Relaxed structures: Li4TaCo3O8

In Li4TaCo3O8, every Co atom was replaced by Rh or Ir. Each began in the structure of Li4TaCo3O8, and the atoms and the lattice relaxed within its symmetry.

Li4TaCo3O8 (R-3m), spin-polarized, relaxed in vdW-DF2 (SIESTA):
{"group": "R-3m", "cell": {"a": 6.089, "c": 14.967}, "sites": [["Co", "9e", 0, 0.5, 0], ["Li", "3b", 0, 0, 0.5], ["Li", "9d", 0, 0.5, 0.5], ["O", "6c", 0, 0, 0.261], ["O", "18h", 0.0197, 0.5098, 0.7468], ["Ta", "3a", 0, 0, 0]]}

Li4TaRh3O8 (R-3m), spin-polarized, unstable to distortion according to a learned potential, relaxed in vdW-DF2 (SIESTA):
{"group": "R-3m", "cell": {"a": 6.333, "c": 15.036}, "sites": [["Li", "3b", 0, 0, 0.5], ["Li", "9d", 0, 0.5, 0.5], ["O", "6c", 0, 0, 0.2637], ["O", "18h", 0.0351, 0.5175, 0.7496], ["Rh", "9e", 0, 0.5, 0], ["Ta", "3a", 0, 0, 0]]}

Li4TaIr3O8 (R-3m), spin-polarized, unstable to distortion according to a learned potential, relaxed in vdW-DF2 (SIESTA):
{"group": "R-3m", "cell": {"a": 6.402, "c": 15.005}, "sites": [["Ir", "9e", 0, 0.5, 0], ["Li", "3b", 0, 0, 0.5], ["Li", "9d", 0, 0.5, 0.5], ["O", "6c", 0, 0, 0.2636], ["O", "18h", 0.0373, 0.5187, 0.7502], ["Ta", "3a", 0, 0, 0]]}

Li4TaIr3O8 (R-3m), held on the lattice of Li4TaCo3O8, relaxed in PBEsol (VASP):
{"group": "R-3m", "cell": {"a": 5.824, "c": 14.669}, "sites": [["Ir", "9e", 0, 0.5, 0], ["Li", "3b", 0, 0, 0.5], ["Li", "9d", 0, 0.5, 0.5], ["O", "6c", 0, 0, 0.2537], ["O", "18h", 0.0158, 0.5079, 0.7563], ["Ta", "3a", 0, 0, 0]]}

Li4TaIr3O8 (R-3m), held on the lattice of Li4TaCo3O8, relaxed in vdW-DF2 (SIESTA):
{"group": "R-3m", "cell": {"a": 6.09, "c": 14.966}, "sites": [["Ir", "9e", 0, 0.5, 0], ["Li", "3b", 0, 0, 0.5], ["Li", "9d", 0, 0.5, 0.5], ["O", "6c", 0, 0, 0.2557], ["O", "18h", 0.0291, 0.5145, 0.7551], ["Ta", "3a", 0, 0, 0]]}
